Relaxed structures: In3AlP3Sb

In In3AlP3Sb, a fraction x of the In atoms was replaced by Ga. Every composition used one cell of 16 atoms with 6 of these sites, and the atoms and the lattice relaxed.

In3AlP3Sb (Cm), relaxed in PBEsol (VASP):
{"group": "Cm", "cell": {"a": 7.241, "b": 4.193, "c": 14.004, "beta": 100.03}, "sites": [["Al", "2a", 0.0018, 0, 0.0052], ["In", "2a", 0.2457, 0.5, 0.2371], ["In", "2a", 0.2579, 0, 0.7738], ["In", "2a", 0.4939, 0, 0.4807], ["P", "2a", 0.1837, 0.5, 0.0511], ["P", "2a", 0.4326, 0, 0.2979], ["P", "2a", 0.4445, 0.5, 0.8338], ["Sb", "2a", 0.1901, 0, 0.5704]]}

In3AlP3Sb (Cm), relaxed in SCAN (VASP):
{"group": "Cm", "cell": {"a": 7.237, "b": 4.204, "c": 14.009, "beta": 99.98}, "sites": [["Al", "2a", 0.495, 0.5, 0.9956], ["In", "2a", 0.0133, 0.5, 0.5183], ["In", "2a", 0.2387, 0.5, 0.2279], ["In", "2a", 0.253, 0, 0.7619], ["P", "2a", 0.0517, 0, 0.1666], ["P", "2a", 0.0673, 0.5, 0.701], ["P", "2a", 0.3127, 0, 0.9483], ["Sb", "2a", 0.3183, 0.5, 0.4305]]}

In3AlP3Sb (Cm), relaxed in AM05 (SIESTA):
{"group": "Cm", "cell": {"a": 7.294, "b": 4.224, "c": 14.101, "beta": 100.03}, "sites": [["Al", "2a", 0.0016, 0, 0.0049], ["In", "2a", 0.2457, 0.5, 0.2373], ["In", "2a", 0.2577, 0, 0.773], ["In", "2a", 0.4943, 0, 0.4816], ["P", "2a", 0.1837, 0.5, 0.0514], ["P", "2a", 0.4327, 0, 0.2984], ["P", "2a", 0.4444, 0.5, 0.8335], ["Sb", "2a", 0.1899, 0, 0.5699]]}

In5GaAl2P6Sb2 (Pm), relaxed in SCAN (VASP):
{"group": "Pm", "cell": {"a": 7.189, "b": 4.149, "c": 13.887, "beta": 99.93}, "sites": [["Al", "1a", 0.0032, 0, 0.9994], ["Al", "1b", 0.4986, 0.5, 0.999], ["Ga", "1b", 0.245, 0.5, 0.224], ["In", "1a", 0.2508, 0, 0.7628], ["In", "1a", 0.4988, 0, 0.5126], ["In", "1a", 0.7479, 0, 0.2274], ["In", "1b", 0.0115, 0.5, 0.5182], ["In", "1b", 0.7485, 0.5, 0.7625], ["P", "1a", 0.0739, 0, 0.1727], ["P", "1a", 0.3184, 0, 0.9498], ["P", "1a", 0.5605, 0, 0.6975], ["P", "1b", 0.0633, 0.5, 0.7018], ["P", "1b", 0.5473, 0.5, 0.1715], ["P", "1b", 0.8176, 0.5, 0.9516], ["Sb", "1a", 0.8107, 0, 0.4309], ["Sb", "1b", 0.3039, 0.5, 0.4183]]}

In5GaAl2P6Sb2 (Pm), relaxed in AM05 (SIESTA):
{"group": "Pm", "cell": {"a": 7.249, "b": 4.169, "c": 13.983, "beta": 99.87}, "sites": [["Al", "1a", 0.0015, 0, 0.9995], ["Al", "1b", 0.4973, 0.5, 0.998], ["Ga", "1b", 0.2411, 0.5, 0.2229], ["In", "1a", 0.2546, 0, 0.7638], ["In", "1a", 0.5, 0, 0.5147], ["In", "1a", 0.7428, 0, 0.2273], ["In", "1b", 0.0138, 0.5, 0.517], ["In", "1b", 0.754, 0.5, 0.7631], ["P", "1a", 0.0701, 0, 0.1729], ["P", "1a", 0.3164, 0, 0.9498], ["P", "1a", 0.5646, 0, 0.6995], ["P", "1b", 0.0677, 0.5, 0.701], ["P", "1b", 0.5435, 0.5, 0.1703], ["P", "1b", 0.8167, 0.5, 0.9513], ["Sb", "1a", 0.8094, 0, 0.4309], ["Sb", "1b", 0.3065, 0.5, 0.4179]]}

InGa2AlP3Sb (Pm), relaxed in AM05 (SIESTA):
{"group": "Pm", "cell": {"a": 7.072, "b": 4.056, "c": 13.564, "beta": 99.79}, "sites": [["Al", "1a", 0.002, 0, 0.9984], ["Al", "1b", 0.4989, 0.5, 0.9973], ["Ga", "1a", 0.2583, 0, 0.7615], ["Ga", "1a", 0.4999, 0, 0.5125], ["Ga", "1a", 0.7411, 0, 0.2275], ["Ga", "1b", 0.2439, 0.5, 0.2287], ["In", "1b", 0.0106, 0.5, 0.5199], ["In", "1b", 0.7498, 0.5, 0.7578], ["P", "1a", 0.0601, 0, 0.1773], ["P", "1a", 0.3163, 0, 0.9415], ["P", "1a", 0.5484, 0, 0.6905], ["P", "1b", 0.0839, 0.5, 0.708], ["P", "1b", 0.5569, 0.5, 0.1753], ["P", "1b", 0.8161, 0.5, 0.9492], ["Sb", "1a", 0.7957, 0, 0.4272], ["Sb", "1b", 0.318, 0.5, 0.4272]]}

InGa5Al2P6Sb2 (Pm), relaxed in AM05 (SIESTA):
{"group": "Pm", "cell": {"a": 6.974, "b": 4.03, "c": 13.468, "beta": 99.94}, "sites": [["Al", "1a", 0.9981, 0, 0.9939], ["Al", "1b", 0.4983, 0.5, 0.9942], ["Ga", "1a", 0.2566, 0, 0.761], ["Ga", "1a", 0.5051, 0, 0.5195], ["Ga", "1a", 0.7409, 0, 0.2257], ["Ga", "1b", 0.2441, 0.5, 0.2285], ["Ga", "1b", 0.7504, 0.5, 0.7584], ["In", "1b", 0.0078, 0.5, 0.5232], ["P", "1a", 0.0588, 0, 0.1748], ["P", "1a", 0.3154, 0, 0.941], ["P", "1a", 0.567, 0, 0.6993], ["P", "1b", 0.0708, 0.5, 0.7117], ["P", "1b", 0.5578, 0.5, 0.1733], ["P", "1b", 0.8119, 0.5, 0.9393], ["Sb", "1a", 0.7958, 0, 0.4257], ["Sb", "1b", 0.3211, 0.5, 0.4305]]}

Ga3AlP3Sb (Cm), relaxed in PBEsol (VASP):
{"group": "Cm", "cell": {"a": 6.87, "b": 3.97, "c": 13.197, "beta": 100.03}, "sites": [["Al", "2a", 0.4979, 0.5, 0.9941], ["Ga", "2a", 0.0066, 0.5, 0.519], ["Ga", "2a", 0.2441, 0.5, 0.2327], ["Ga", "2a", 0.2519, 0, 0.7554], ["P", "2a", 0.0587, 0, 0.1766], ["P", "2a", 0.0663, 0.5, 0.6988], ["P", "2a", 0.3126, 0, 0.9379], ["Sb", "2a", 0.3119, 0.5, 0.4355]]}

Ga3AlP3Sb (Cm), relaxed in SCAN (VASP):
{"group": "Cm", "cell": {"a": 6.876, "b": 3.969, "c": 13.227, "beta": 99.97}, "sites": [["Al", "2a", 0.4983, 0.5, 0.9944], ["Ga", "2a", 0.0073, 0.5, 0.5185], ["Ga", "2a", 0.2444, 0.5, 0.2332], ["Ga", "2a", 0.2506, 0, 0.7554], ["P", "2a", 0.0592, 0, 0.1764], ["P", "2a", 0.0648, 0.5, 0.6985], ["P", "2a", 0.3125, 0, 0.9378], ["Sb", "2a", 0.3129, 0.5, 0.4358]]}

Ga3AlP3Sb (Cm), relaxed in AM05 (SIESTA):
{"group": "Cm", "cell": {"a": 6.92, "b": 4.001, "c": 13.291, "beta": 100.04}, "sites": [["Al", "2a", 0.0021, 0, 0.0059], ["Ga", "2a", 0.2481, 0.5, 0.2444], ["Ga", "2a", 0.2559, 0, 0.7673], ["Ga", "2a", 0.4936, 0, 0.4813], ["P", "2a", 0.1873, 0.5, 0.0618], ["P", "2a", 0.4337, 0, 0.3012], ["P", "2a", 0.4414, 0.5, 0.8237], ["Sb", "2a", 0.1879, 0, 0.5645]]}
